Relaxed structures: LiO

In LiO, every Li atom was replaced by Na or K. Each began in the structure of LiO, and the atoms and the lattice relaxed within its symmetry.

NaO (P63/mmc), relaxed in PBEsol+D3(BJ) (GPAW):
{"group": "P6_3/mmc", "cell": {"a": 3.669, "c": 8.117}, "sites": [["Na", "2a", 0, 0, 0], ["Na", "2c", "1/3", "2/3", 0.25], ["O", "4f", "1/3", "2/3", 0.6553]]}

KO (P63/mmc), relaxed in PBEsol+D3(BJ) (GPAW):
{"group": "P6_3/mmc", "cell": {"a": 4.235, "c": 8.479}, "sites": [["K", "2a", 0, 0, 0], ["K", "2c", "1/3", "2/3", 0.25], ["O", "4f", "1/3", "2/3", 0.6609]]}

KO (P63/mmc), relaxed in LDA (SIESTA):
{"group": "P6_3/mmc", "cell": {"a": 4.209, "c": 8.398}, "sites": [["K", "2a", 0, 0, 0], ["K", "2c", "1/3", "2/3", 0.25], ["O", "4f", "1/3", "2/3", 0.66]]}
